Relaxed structures from a DFT study of interstitial F in GeO2 (P3121)

They can include metastable forms and reference structures, such as a clean host or a free molecule. Learned potentials proposed many of the starting structures, and made any amorphous part.

A periodic cell (FGe24O48, charge -1), relaxed in r2SCAN:
73
Lattice="-4.9875 -8.6387 0 -9.9751 0 0 0 0 -11.3487" pbc="T T T"
Ge -11.116 -2.075 -11.329
Ge -6.09 -1.99 -11.329
Ge -8.533 -6.222 -11.247
O -4.201 -4.782 -10.855
O -6.73 -0.429 -10.853
O -1.788 -0.43 -10.945
O -8.826 -4.663 -10.515
O -8.803 -7.415 -9.973
O -13.855 -7.429 -9.943
O -6.23 -3.042 -9.924
O -11.064 -2.589 -9.604
Ge -5.223 -4.402 -9.463
Ge -10.275 -4.191 -9.549
Ge -2.729 -0.087 -9.513
Ge -7.722 -0.038 -9.446
O -11.323 -5.549 -9.058
O -6.278 -5.717 -8.967
O -3.801 -1.386 -8.975
O -8.672 -1.402 -8.931
O -6.757 -8.333 -8.067
O -11.691 -8.189 -8.092
O -4.228 -4.017 -8.055
O -9.366 -3.986 -7.984
Ge -11.099 -6.59 -7.659
Ge -6.131 -6.772 -7.56
Ge -3.622 -2.433 -7.572
Ge -8.65 -2.465 -7.529
O -9.444 -6.874 -7.127
O -4.46 -6.994 -7.044
O -6.979 -2.737 -7.02
O -2 -2.725 -6.975
O -11.928 -5.969 -6.217
O -6.951 -6.042 -6.172
O -9.458 -1.669 -6.163
O -4.476 -1.709 -6.204
Ge -8.644 -6.197 -5.716
Ge -3.608 -6.244 -5.692
Ge -6.134 -1.961 -5.687
Ge -1.145 -1.935 -5.66
O -6.795 -0.392 -5.254
O -4.272 -4.688 -5.196
O -9.25 -4.643 -5.161
O -1.802 -0.362 -5.215
O -13.711 -7.273 -4.26
O -8.864 -7.277 -4.331
O -11.29 -2.969 -4.239
O -6.288 -2.971 -4.246
Ge -12.693 -8.634 -3.796
Ge -7.823 -8.606 -3.837
Ge -5.247 -4.306 -3.771
Ge -10.244 -4.29 -3.738
O -6.298 -5.625 -3.282
O -3.917 -1.267 -3.345
O -11.309 -5.589 -3.205
O -8.765 -1.286 -3.249
O -11.551 -8.304 -2.492
O -6.805 -8.243 -2.451
O -9.167 -3.94 -2.394
O -4.201 -3.918 -2.406
Ge -11.042 -6.729 -1.876
Ge -6.132 -6.723 -1.906
Ge -8.593 -2.367 -1.855
Ge -3.621 -2.312 -1.948
O -1.927 -2.315 -1.578
O -4.452 -6.994 -1.454
O -9.36 -6.79 -1.371
O -6.913 -2.649 -1.395
O -9.432 -1.731 -0.458
O -4.426 -1.735 -0.486
O -11.937 -6.391 -0.409
O -6.859 -6.068 -0.448
F -11.066 -4.063 -0.074
Ge -13.631 -6.388 -0.001

A periodic cell (FGe24O48, charge +1), relaxed in r2SCAN:
73
Lattice="-4.9875 -8.6387 0 -9.9751 0 0 0 0 -11.3487" pbc="T T T"
Ge -1.182 -1.871 -11.314
O -4.3 -4.776 -10.917
O -9.282 -4.687 -10.851
O -6.796 -0.432 -10.837
O -1.727 -0.266 -10.8
F -9.105 -7.614 -10.385
O -6.492 -3.156 -10.051
O -11.366 -2.985 -9.952
O -13.788 -7.325 -9.935
Ge -5.312 -4.342 -9.57
Ge -10.319 -4.312 -9.462
Ge -7.614 -8.456 -9.354
O -7.491 -6.462 -9.425
Ge -7.792 -0.039 -9.437
O -11.294 -5.706 -9.014
O -8.872 -1.335 -8.951
O -6.194 -5.93 -8.911
O -3.785 -1.104 -8.943
O -4.384 -3.869 -8.165
O -9.303 -3.97 -8.063
O -11.751 -8.302 -8.049
O -6.578 -8.46 -7.895
Ge -11.104 -6.735 -7.589
Ge -8.694 -2.399 -7.551
Ge -3.699 -2.304 -7.637
Ge -6.032 -6.92 -7.284
O -9.411 -6.965 -7.134
O -2.063 -2.669 -7.099
O -7.013 -2.624 -7.093
O -4.329 -6.895 -7
O -11.835 -5.989 -6.163
O -9.537 -1.709 -6.166
O -4.519 -1.671 -6.214
O -6.974 -6.002 -6.148
Ge -8.673 -6.256 -5.686
Ge -6.181 -1.929 -5.7
Ge -1.243 -1.948 -5.706
Ge -13.478 -6.188 -5.583
O -9.272 -4.677 -5.206
O -4.209 -4.63 -5.201
O -6.816 -0.367 -5.197
O -1.838 -0.364 -5.192
O -8.874 -7.32 -4.298
O -11.389 -3.003 -4.302
O -6.337 -2.999 -4.304
O -13.754 -7.26 -4.218
Ge -10.32 -4.314 -3.824
Ge -5.26 -4.295 -3.813
Ge -7.774 -0.007 -3.76
Ge -2.846 -0.004 -3.779
O -6.256 -5.682 -3.38
O -11.362 -5.653 -3.344
O -8.881 -1.287 -3.291
O -3.898 -1.313 -3.259
O -11.708 -8.298 -2.384
O -6.806 -8.268 -2.393
O -4.274 -3.962 -2.388
O -9.351 -3.936 -2.398
Ge -6.094 -6.721 -1.969
Ge -11.113 -6.702 -1.946
Ge -8.717 -2.371 -1.909
Ge -3.679 -2.388 -1.873
O -9.406 -6.834 -1.524
O -7.029 -2.629 -1.47
O -4.453 -7.035 -1.418
O -1.998 -2.535 -1.381
O -6.925 -5.95 -0.597
O -11.923 -6.056 -0.511
O -9.478 -1.696 -0.464
O -4.523 -1.813 -0.43
Ge -8.593 -6.156 -0.122
Ge -13.589 -6.34 -0.033
Ge -6.227 -1.993 -0.045

A periodic cell (FGe24O48, charge +3), relaxed in r2SCAN:
73
Lattice="-4.9875 -8.6387 0 -9.9751 0 0 0 0 -11.3487" pbc="T T T"
O -4.181 -4.696 -10.952
O -1.89 -0.259 -10.969
O -6.68 -0.372 -10.914
O -8.69 -4.942 -10.4
O -9.912 -4.623 -10.445
O -13.721 -7.26 -9.964
O -6.23 -3.019 -9.95
O -8.725 -7.343 -9.896
O -1.559 -2.62 -9.835
Ge -12.681 -8.602 -9.538
Ge -5.18 -4.365 -9.548
Ge -2.742 -0.108 -9.414
F -6.191 -5.693 -9.056
O -8.691 -1.295 -8.964
O -3.909 -1.314 -8.897
O -11.355 -5.364 -8.83
Ge -10.837 -3.679 -8.649
O -11.638 -8.202 -8.165
O -6.561 -8.593 -8.105
O -4.159 -4.055 -8.128
O -9.272 -3.742 -7.884
Ge -11.097 -6.662 -7.579
Ge -3.684 -2.465 -7.582
Ge -8.399 -2.237 -7.517
O -1.871 -2.782 -7.189
O -9.42 -6.845 -7.115
O -6.753 -2.558 -7.045
O -4.443 -7.214 -6.853
Ge -6.134 -7.596 -6.75
O -6.96 -6.189 -6.151
O -11.928 -5.965 -6.192
O -9.368 -1.534 -6.187
O -4.271 -1.768 -6.088
Ge -8.662 -6.218 -5.653
Ge -10.978 -2.017 -5.728
Ge -13.554 -6.277 -5.602
Ge -5.978 -1.881 -5.592
O -1.68 -0.333 -5.395
O -4.245 -4.691 -5.253
O -6.7 -0.333 -5.192
O -9.188 -4.638 -5.117
O -8.829 -7.396 -4.34
O -11.263 -2.981 -4.314
O -13.684 -7.276 -4.156
O -6.229 -2.942 -4.217
Ge -7.71 -8.637 -3.834
Ge -5.194 -4.305 -3.812
Ge -10.223 -4.308 -3.71
Ge -7.663 -0.004 -3.733
O -6.213 -5.674 -3.368
O -3.662 -1.392 -3.38
O -11.224 -5.683 -3.288
O -8.756 -1.303 -3.249
O -6.578 -8.308 -2.534
O -11.559 -8.342 -2.382
O -4.162 -3.993 -2.418
O -9.279 -3.917 -2.283
Ge -5.886 -6.757 -2.028
Ge -11.016 -6.748 -1.888
Ge -3.569 -2.417 -1.926
Ge -8.583 -2.357 -1.846
O -4.25 -7.023 -1.472
O -9.29 -6.931 -1.476
O -6.933 -2.697 -1.356
O -1.895 -2.628 -1.407
O -6.71 -6.129 -0.565
O -11.789 -6.078 -0.461
O -4.4 -1.691 -0.549
O -9.407 -1.754 -0.38
Ge -8.295 -6.637 -0.096
Ge -13.489 -6.265 -0.052
Ge -6.06 -1.953 -0.017
Ge -1.149 -1.822 -0.041

A periodic cell (FGe24O48, atomic moments summing to 0.9 μB), relaxed in r2SCAN:
73
Lattice="-4.9875 -8.6387 0 -9.9751 0 0 0 0 -11.3487" pbc="T T T"
Ge -8.64 -6.242 -11.327
O -4.335 -4.772 -10.899
O -6.711 -0.419 -10.912
O -1.845 -0.418 -10.905
O -9.234 -4.654 -10.844
F -11.788 -3.646 -10.676
O -13.804 -7.398 -9.978
O -6.296 -3.017 -9.953
O -8.833 -7.318 -9.935
O -10.479 -2.36 -9.554
Ge -5.279 -4.367 -9.467
Ge -7.685 -0.016 -9.504
Ge -2.79 -0.013 -9.471
Ge -10.201 -4.204 -9.435
O -6.323 -5.687 -8.962
O -3.771 -1.399 -9
O -11.301 -5.489 -8.926
O -8.62 -1.403 -8.906
O -6.755 -8.306 -8.071
O -11.656 -8.209 -8.142
O -4.249 -3.998 -8.079
O -9.106 -4.064 -8.022
Ge -6.116 -6.745 -7.565
Ge -11.081 -6.634 -7.597
Ge -3.622 -2.432 -7.578
Ge -8.531 -2.493 -7.493
O -4.435 -6.973 -7.095
O -9.421 -6.926 -7.096
O -1.952 -2.709 -7.089
O -6.857 -2.678 -7.017
O -6.917 -6.052 -6.151
O -11.922 -6.027 -6.168
O -9.433 -1.742 -6.179
O -4.396 -1.689 -6.176
Ge -3.622 -6.269 -5.692
Ge -8.603 -6.246 -5.689
Ge -11.111 -1.981 -5.698
Ge -6.051 -1.93 -5.635
O -9.23 -4.683 -5.182
O -4.268 -4.705 -5.208
O -6.745 -0.37 -5.221
O -1.758 -0.406 -5.218
O -13.785 -7.326 -4.288
O -8.809 -7.321 -4.305
O -11.322 -3.04 -4.303
O -6.237 -2.966 -4.223
Ge -10.263 -4.345 -3.784
Ge -5.218 -4.327 -3.765
Ge -7.755 -0.021 -3.811
Ge -2.779 -0.016 -3.826
O -11.296 -5.683 -3.295
O -6.307 -5.612 -3.268
O -8.771 -1.379 -3.345
O -3.845 -1.325 -3.327
O -11.719 -8.321 -2.414
O -6.769 -8.264 -2.429
O -9.258 -3.978 -2.383
O -4.139 -3.978 -2.411
Ge -11.108 -6.752 -1.902
Ge -6.155 -6.713 -1.896
Ge -8.602 -2.412 -1.921
Ge -3.562 -2.38 -1.934
O -1.852 -2.436 -1.549
O -4.481 -6.997 -1.428
O -9.437 -6.943 -1.391
O -6.933 -2.693 -1.424
O -11.948 -6.129 -0.484
O -6.962 -6.045 -0.473
O -4.416 -1.776 -0.509
O -9.411 -1.692 -0.534
Ge -3.657 -6.319 -0.027
Ge -11.078 -1.959 0
Ge -6.093 -2.002 -0.036

A periodic cell (FGe24O48, charge +2, atomic moments summing to 0.9 μB), relaxed in r2SCAN:
73
Lattice="-4.9875 -8.6387 0 -9.9751 0 0 0 0 -11.3487" pbc="T T T"
O -1.849 -0.289 -10.963
O -4.178 -4.724 -10.92
O -6.671 -0.372 -10.883
O -9.861 -4.535 -10.658
O -8.546 -4.772 -10.543
O -13.758 -7.322 -9.959
O -8.701 -7.304 -9.927
O -6.199 -3.004 -9.942
O -1.568 -2.675 -9.842
Ge -5.164 -4.351 -9.516
Ge -2.749 -0.071 -9.451
Ge -7.708 -0.003 -9.508
F -6.185 -5.671 -9.018
Ge -10.68 -3.92 -8.977
O -8.704 -1.359 -8.99
O -3.896 -1.281 -8.894
O -11.5 -5.447 -8.79
O -6.565 -8.54 -8.135
O -11.707 -8.239 -8.1
O -4.175 -4.021 -8.097
O -9.278 -3.834 -7.941
Ge -3.628 -2.437 -7.585
Ge -11.162 -6.677 -7.547
Ge -8.46 -2.31 -7.539
O -1.887 -2.752 -7.17
O -9.468 -6.861 -7.11
O -6.814 -2.607 -7.042
Ge -6.167 -7.573 -6.758
O -4.472 -7.202 -6.819
O -9.384 -1.592 -6.196
O -7.005 -6.179 -6.141
O -11.921 -6.048 -6.088
O -4.317 -1.763 -6.11
Ge -11.02 -2.023 -5.765
Ge -8.712 -6.225 -5.656
Ge -13.568 -6.291 -5.561
Ge -6.013 -1.905 -5.62
O -1.69 -0.315 -5.408
O -4.254 -4.701 -5.221
O -6.693 -0.347 -5.181
O -9.222 -4.641 -5.117
O -8.843 -7.391 -4.325
O -11.249 -2.924 -4.287
O -6.25 -2.955 -4.226
O -13.697 -7.296 -4.12
Ge -7.708 -8.632 -3.85
Ge -5.213 -4.304 -3.793
Ge -12.614 -8.628 -3.714
Ge -10.232 -4.267 -3.703
O -3.661 -1.384 -3.381
O -6.209 -5.688 -3.343
O -11.247 -5.617 -3.232
O -8.71 -1.29 -3.231
O -6.564 -8.327 -2.555
O -11.504 -8.296 -2.382
O -4.181 -3.973 -2.403
O -9.244 -3.9 -2.3
Ge -5.869 -6.791 -2.017
Ge -10.989 -6.699 -1.852
Ge -3.553 -2.405 -1.928
Ge -8.564 -2.345 -1.833
O -4.224 -7.038 -1.47
O -9.264 -6.826 -1.449
O -1.883 -2.642 -1.415
O -6.91 -2.675 -1.347
O -6.643 -6.174 -0.541
O -4.378 -1.683 -0.544
O -11.799 -6.095 -0.416
O -9.407 -1.715 -0.398
Ge -8.284 -6.459 -0.06
Ge -13.5 -6.298 -0.02
Ge -6.036 -1.942 -0.003
Ge -1.141 -1.852 -0.029

A periodic cell (FGe24O48, charge +3), relaxed in r2SCAN:
73
Lattice="-4.9875 -8.6387 0 -9.9751 0 0 0 0 -11.3487" pbc="T T T"
Ge -6.008 -1.974 -11.345
Ge -3.69 -6.363 -11.239
O -6.72 -0.425 -10.886
O -1.653 -0.298 -10.931
O -4.172 -4.753 -10.784
O -8.973 -4.586 -10.842
O -10.99 -6.512 -10.321
F -8.505 -7.29 -9.992
O -11.162 -2.867 -10.048
O -6.232 -2.996 -9.923
O -13.729 -7.418 -9.847
Ge -10.074 -4.125 -9.542
Ge -7.705 -0.156 -9.45
O -11.22 -5.618 -9.353
Ge -5.229 -4.341 -9.417
Ge -2.543 -0.177 -9.439
O -6.285 -5.685 -8.985
O -8.752 -1.489 -8.976
O -3.744 -1.354 -9.016
O -11.598 -8.522 -8.083
O -6.712 -8.289 -8.012
O -9.304 -4.018 -7.986
O -4.225 -3.972 -8.013
Ge -3.583 -2.4 -7.571
Ge -6.128 -6.69 -7.541
Ge -8.615 -2.454 -7.494
O -1.906 -2.584 -7.095
O -4.472 -6.941 -7.024
O -6.952 -2.75 -7.005
O -9.48 -7.206 -6.81
Ge -11.169 -7.622 -6.675
O -6.992 -5.977 -6.188
O -4.449 -1.63 -6.232
O -11.969 -6.183 -6.097
O -9.405 -1.657 -6.143
Ge -6.059 -2.032 -5.687
Ge -1.115 -1.892 -5.668
Ge -8.599 -6.275 -5.563
Ge -3.704 -6.203 -5.629
O -6.647 -0.287 -5.323
O -9.284 -4.704 -5.173
O -4.241 -4.605 -5.166
O -1.775 -0.327 -5.205
O -11.269 -2.939 -4.254
O -13.806 -7.302 -4.233
O -6.238 -2.901 -4.184
O -8.727 -7.249 -4.089
Ge -12.697 -8.575 -3.803
Ge -10.221 -4.251 -3.75
Ge -5.209 -4.269 -3.716
Ge -2.717 -0.013 -3.747
O -8.582 -1.388 -3.406
O -6.211 -5.66 -3.315
O -3.782 -1.332 -3.283
O -11.276 -5.56 -3.163
O -11.591 -8.273 -2.461
O -6.622 -8.329 -2.377
O -9.156 -3.943 -2.37
O -4.187 -3.97 -2.321
Ge -5.966 -6.759 -1.965
Ge -10.971 -6.734 -1.916
Ge -8.444 -2.387 -1.943
Ge -3.554 -2.386 -1.885
O -1.856 -2.622 -1.471
O -4.3 -6.998 -1.405
O -6.803 -2.686 -1.407
O -9.365 -7.009 -1.264
O -9.3 -1.606 -0.601
O -6.745 -6.055 -0.516
O -4.33 -1.703 -0.451
O -11.878 -6.102 -0.396
Ge -10.975 -1.851 -0.156
Ge -8.419 -6.109 -0.111

A periodic cell (FGe24O48, charge +1), relaxed in r2SCAN:
73
Lattice="-4.9875 -8.6387 0 -9.9751 0 0 0 0 -11.3487" pbc="T T T"
Ge -13.483 -6.173 -11.296
Ge -6.059 -1.913 -11.263
O -1.703 -0.444 -11.016
O -9.138 -4.623 -10.78
O -4.13 -4.606 -10.779
O -6.584 -0.324 -10.747
Ge -3.384 -0.401 -10.576
O -8.842 -7.412 -10.216
O -6.32 -3.084 -9.985
O -13.716 -7.275 -9.939
O -11.169 -2.95 -9.905
O -4.074 -1.607 -9.485
Ge -12.68 -8.585 -9.4
Ge -10.176 -4.304 -9.379
Ge -5.194 -4.314 -9.397
O -6.241 -5.665 -8.971
O -8.702 -1.325 -8.987
O -11.242 -5.623 -8.932
O -4.151 -1.095 -8.158
F -6.671 -8.221 -8.057
O -11.754 -8.211 -7.956
O -4.222 -3.988 -7.954
O -9.16 -3.924 -7.989
Ge -11.091 -6.651 -7.497
Ge -6.069 -6.677 -7.545
Ge -8.541 -2.337 -7.547
Ge -3.663 -2.518 -7.164
O -9.403 -6.853 -7.061
O -4.409 -6.925 -7.033
O -6.87 -2.539 -7.02
O -1.936 -2.69 -6.914
O -6.902 -5.969 -6.167
O -9.381 -1.609 -6.175
O -11.915 -5.939 -6.108
Ge -8.581 -6.155 -5.673
O -4.422 -1.923 -5.698
Ge -3.615 -6.193 -5.634
Ge -11.025 -1.869 -5.617
Ge -6.175 -1.902 -5.527
O -9.206 -4.587 -5.171
O -1.727 -0.291 -5.22
O -4.24 -4.615 -5.148
O -6.698 -0.279 -5.115
O -8.742 -7.211 -4.264
O -13.781 -7.229 -4.216
O -6.463 -3.009 -4.172
O -11.162 -2.835 -4.141
Ge -7.659 -8.505 -3.792
Ge -5.27 -4.238 -3.757
Ge -12.709 -8.528 -3.728
Ge -10.162 -4.23 -3.732
O -6.233 -5.616 -3.265
O -11.27 -5.512 -3.257
O -8.72 -1.264 -3.271
O -3.714 -1.169 -3.21
O -6.629 -8.21 -2.385
O -11.697 -8.171 -2.328
O -9.097 -3.919 -2.347
O -4.261 -3.827 -2.35
Ge -3.454 -2.336 -1.952
Ge -5.992 -6.652 -1.865
Ge -11.05 -6.6 -1.888
Ge -8.438 -2.347 -1.917
O -9.341 -6.803 -1.501
O -4.319 -6.841 -1.369
O -6.754 -2.507 -1.412
O -1.864 -2.741 -1.347
O -6.841 -5.961 -0.474
O -9.261 -1.692 -0.486
O -4.331 -1.482 -0.522
O -11.803 -5.95 -0.427
Ge -8.54 -6.124 -0.081
Ge -10.911 -2.011 -0.015

A periodic cell (FGe24O48, atomic moments summing to 0.9 μB), relaxed in r2SCAN:
73
Lattice="-4.9875 -8.6387 0 -9.9751 0 0 0 0 -11.3487" pbc="T T T"
Ge -3.638 -6.248 -11.345
O -7.587 -0.711 -10.994
O -9.226 -4.67 -10.875
O -4.264 -4.666 -10.924
O -1.696 -0.414 -10.879
F -5.595 -0.033 -10.928
O -11.342 -3.063 -9.951
O -6.222 -2.822 -9.952
O -13.87 -7.204 -9.868
O -8.635 -7.217 -9.92
Ge -7.676 -8.619 -9.476
Ge -10.246 -4.354 -9.469
Ge -5.227 -4.211 -9.512
Ge -8.02 -0.004 -9.364
O -11.261 -5.712 -9.008
O -6.281 -5.517 -8.962
O -3.751 -1.275 -8.954
O -9.054 -1.267 -8.739
O -11.72 -8.357 -8.198
O -6.655 -8.225 -8.099
O -9.239 -3.998 -8.061
O -4.166 -3.922 -8.127
Ge -11.078 -6.8 -7.637
Ge -6.083 -6.637 -7.61
Ge -3.569 -2.364 -7.58
Ge -8.654 -2.447 -7.478
O -9.418 -7.049 -7.111
O -4.43 -6.977 -7.087
O -6.943 -2.631 -7.104
O -1.9 -2.594 -7.065
O -11.881 -6.116 -6.219
O -6.949 -6.021 -6.197
O -4.433 -1.722 -6.177
O -9.388 -1.85 -5.992
Ge -13.552 -6.292 -5.704
Ge -8.617 -6.31 -5.715
Ge -6.106 -1.969 -5.693
Ge -11.1 -1.971 -5.606
O -4.238 -4.718 -5.282
O -9.266 -4.749 -5.223
O -6.76 -0.413 -5.191
O -1.73 -0.388 -5.149
O -8.806 -7.352 -4.3
O -13.71 -7.292 -4.257
O -6.284 -3.046 -4.304
O -11.315 -3.064 -4.239
Ge -5.224 -4.379 -3.855
Ge -10.201 -4.352 -3.776
Ge -7.711 -0.005 -3.755
Ge -2.771 -0.021 -3.768
O -6.246 -5.72 -3.353
O -11.251 -5.66 -3.251
O -3.79 -1.378 -3.3
O -8.808 -1.259 -3.189
O -4.153 -4.064 -2.492
O -11.635 -8.301 -2.383
O -6.768 -8.286 -2.356
O -9.098 -3.968 -2.448
Ge -3.551 -2.503 -1.956
Ge -11.055 -6.723 -1.857
Ge -6.082 -6.728 -1.912
Ge -8.514 -2.407 -1.878
O -1.861 -2.697 -1.469
O -4.426 -7.015 -1.381
O -9.361 -6.892 -1.42
O -6.815 -2.535 -1.438
O -11.922 -6.084 -0.455
O -6.877 -5.963 -0.531
O -4.303 -1.937 -0.486
O -9.406 -1.891 -0.429
Ge -8.539 -6.214 -0.013
Ge -11.122 -2.017 -0.009
Ge -6.014 -1.773 -0.027

A periodic cell (FGe24O48, atomic moments summing to 0.9 μB), relaxed in r2SCAN:
73
Lattice="-4.9875 -8.6387 0 -9.9751 0 0 0 0 -11.3487" pbc="T T T"
Ge -13.618 -6.344 -11.327
Ge -8.592 -6.309 -11.346
Ge -11.106 -2.018 -11.313
Ge -6.148 -1.956 -11.311
O -9.247 -4.75 -10.872
O -1.778 -0.447 -10.864
O -4.259 -4.747 -10.84
O -6.759 -0.389 -10.8
O -8.756 -7.343 -9.929
O -11.299 -3.064 -9.905
O -6.335 -3.055 -9.943
O -13.616 -7.139 -9.726
Ge -12.724 -8.609 -9.384
Ge -10.22 -4.378 -9.445
Ge -5.26 -4.364 -9.447
Ge -2.753 -0.056 -9.446
O -6.294 -5.705 -8.965
O -3.804 -1.379 -8.96
O -11.231 -5.708 -8.922
O -8.829 -1.284 -8.941
O -9.177 -3.975 -8.079
O -11.681 -8.334 -7.98
O -6.724 -8.329 -8.048
O -4.288 -3.978 -8.02
Ge -6.094 -6.757 -7.565
Ge -8.608 -2.389 -7.583
Ge -11.086 -6.745 -7.506
Ge -3.621 -2.422 -7.549
O -6.921 -2.581 -7.116
O -9.414 -6.993 -7.021
O -4.437 -7.007 -7.034
O -1.954 -2.679 -7.048
O -6.906 -6.039 -6.167
O -4.428 -1.67 -6.163
O -11.934 -6.018 -6.134
O -9.42 -1.753 -6.149
Ge -8.571 -6.267 -5.654
Ge -11.092 -1.982 -5.659
Ge -6.122 -1.844 -5.731
Ge -3.632 -6.271 -5.65
O -9.236 -4.706 -5.194
O -4.269 -4.69 -5.192
O -1.726 -0.402 -5.178
O -6.771 -0.303 -5.188
O -13.832 -7.331 -4.251
O -11.288 -3.031 -4.251
O -6.326 -2.884 -4.319
O -8.74 -7.312 -4.241
Ge -5.338 -4.251 -3.864
Ge -7.677 -8.627 -3.763
Ge -10.238 -4.363 -3.78
Ge -7.788 -0.019 -3.77
O -6.485 -5.502 -3.379
O -11.263 -5.703 -3.283
O -8.831 -1.347 -3.265
O -3.749 -1.279 -3.219
O -11.776 -8.303 -2.362
O -6.583 -8.188 -2.432
O -9.206 -4.006 -2.395
O -4.34 -3.889 -2.44
Ge -6.144 -6.546 -1.996
Ge -11.093 -6.756 -1.874
Ge -8.607 -2.432 -1.884
O -4.388 -6.088 -1.757
Ge -3.635 -2.379 -1.847
O -9.417 -7.022 -1.389
O -1.972 -2.688 -1.373
O -6.923 -2.612 -1.409
F -14.398 -7.897 -0.659
O -11.937 -6.107 -0.473
O -6.919 -6.037 -0.504
O -9.418 -1.889 -0.42
O -4.464 -1.724 -0.44

A periodic cell (FGe24O48, charge -1), relaxed in r2SCAN:
73
Lattice="-4.9875 -8.6387 0 -9.9751 0 0 0 0 -11.3487" pbc="T T T"
Ge -8.605 -6.135 -11.299
O -4.267 -4.652 -10.876
O -6.843 -0.385 -10.879
O -1.811 -0.328 -10.919
O -9.25 -4.571 -10.818
O -13.786 -7.261 -9.933
O -8.774 -7.217 -9.912
O -6.298 -2.951 -9.894
O -11.284 -2.896 -9.931
Ge -7.745 -8.582 -9.482
Ge -12.76 -8.604 -9.435
Ge -5.237 -4.28 -9.447
Ge -10.258 -4.221 -9.406
O -3.822 -1.248 -8.976
O -11.247 -5.603 -8.947
O -6.265 -5.599 -8.917
O -8.823 -1.266 -8.89
O -6.628 -8.257 -8.165
O -11.669 -8.241 -8.097
O -4.15 -3.923 -8.11
O -9.241 -3.892 -8.007
Ge -11.014 -6.691 -7.57
Ge -6.047 -6.717 -7.564
Ge -3.525 -2.347 -7.618
Ge -8.645 -2.322 -7.477
O -1.84 -2.511 -7.201
O -4.366 -6.972 -7.09
O -9.35 -6.95 -7.075
O -6.951 -2.568 -7.064
O -11.856 -6.042 -6.16
O -4.388 -1.774 -6.193
O -6.86 -6.074 -6.144
O -9.442 -1.673 -6.047
Ge -13.526 -6.295 -5.673
Ge -6.051 -1.932 -5.688
Ge -8.519 -6.372 -5.607
Ge -1.182 -1.904 -5.628
O -2.05 -0.359 -5.481
O -4.24 -4.748 -5.208
O -6.593 -0.327 -5.196
O -9.087 -4.772 -5.121
O -11.48 -3.386 -4.689
O -13.707 -7.368 -4.28
O -6.249 -3 -4.299
O -8.714 -7.414 -4.225
Ge -10.296 -4.397 -3.895
Ge -5.239 -4.35 -3.813
Ge -2.588 -0.123 -3.769
Ge -7.613 -0.013 -3.789
F -1.045 -1.249 -3.532
O -8.503 -1.461 -3.402
O -11.276 -5.76 -3.344
O -6.303 -5.655 -3.314
O -3.794 -1.359 -3.308
O -4.282 -3.985 -2.377
O -9.453 -3.896 -2.415
O -11.698 -8.29 -2.314
O -7.027 -8.1 -2.198
Ge -11.085 -6.698 -1.868
Ge -8.662 -2.403 -1.939
Ge -3.678 -2.396 -1.903
Ge -6.191 -6.627 -1.843
O -4.509 -6.925 -1.384
O -9.427 -6.841 -1.334
O -7.048 -2.758 -1.317
O -2.057 -2.728 -1.313
O -9.506 -1.611 -0.601
O -11.954 -5.995 -0.5
O -4.544 -1.686 -0.531
O -6.939 -5.844 -0.439
Ge -3.65 -6.228 -0.012
Ge -6.194 -1.954 0.001
Ge -1.176 -1.899 -0.042

A periodic cell (FGe24O48, charge -1), relaxed in r2SCAN:
73
Lattice="-4.9875 -8.6387 0 -9.9751 0 0 0 0 -11.3487" pbc="T T T"
Ge -13.437 -6.003 -11.258
Ge -6.165 -1.903 -11.344
Ge -1.06 -1.786 -11.308
O -4.701 -4.727 -11.049
O -9.476 -4.711 -10.943
O -6.738 -0.307 -10.886
O -1.753 -0.215 -10.901
F -12.349 -4.51 -10.396
O -8.83 -7.278 -9.921
O -13.627 -7.109 -9.865
O -6.412 -2.907 -9.908
O -10.993 -2.603 -9.759
Ge -10.536 -4.324 -9.553
Ge -7.734 -8.57 -9.463
Ge -5.398 -4.293 -9.501
Ge -12.662 -8.519 -9.44
O -3.76 -1.298 -9.003
O -8.76 -1.185 -8.978
O -11.141 -5.833 -8.864
O -6.388 -5.617 -8.895
O -9.357 -3.97 -8.2
O -4.283 -3.946 -8.168
O -11.596 -8.367 -8.029
O -6.715 -8.258 -8.049
Ge -8.705 -2.423 -7.718
Ge -3.655 -2.392 -7.627
Ge -10.966 -6.822 -7.457
Ge -6.066 -6.7 -7.547
O -4.382 -6.938 -7.089
O -7.061 -2.776 -7.125
O -2.032 -2.694 -7.032
O -9.311 -7.082 -6.92
O -9.486 -1.734 -6.269
O -4.538 -1.739 -6.248
O -11.85 -6.11 -6.095
O -6.819 -6.043 -6.085
Ge -6.209 -2.029 -5.782
Ge -13.545 -6.285 -5.663
Ge -1.145 -1.974 -5.685
Ge -8.49 -6.265 -5.591
O -6.849 -0.455 -5.318
O -9.173 -4.695 -5.184
O -4.192 -4.713 -5.176
O -1.728 -0.4 -5.147
O -13.788 -7.357 -4.276
O -11.276 -3.047 -4.283
O -6.271 -3.019 -4.313
O -8.648 -7.255 -4.144
Ge -7.783 -0.096 -3.87
Ge -10.224 -4.37 -3.797
Ge -5.199 -4.31 -3.774
Ge -7.608 -8.598 -3.68
O -11.221 -5.751 -3.365
O -8.809 -1.434 -3.379
O -6.225 -5.607 -3.193
O -3.703 -1.264 -3.214
O -11.656 -8.432 -2.538
O -9.253 -3.991 -2.37
O -4.134 -3.906 -2.424
O -6.54 -8.229 -2.335
Ge -11.053 -6.87 -2.001
Ge -8.617 -2.413 -1.915
Ge -3.58 -2.349 -1.83
Ge -6.024 -6.629 -1.744
O -9.402 -7.099 -1.425
O -6.945 -2.632 -1.409
O -4.359 -6.842 -1.259
O -1.923 -2.584 -1.286
O -11.828 -6.214 -0.599
O -9.396 -1.586 -0.573
O -7.062 -5.958 -0.482
O -4.477 -1.703 -0.459
Ge -8.734 -6.25 -0.016
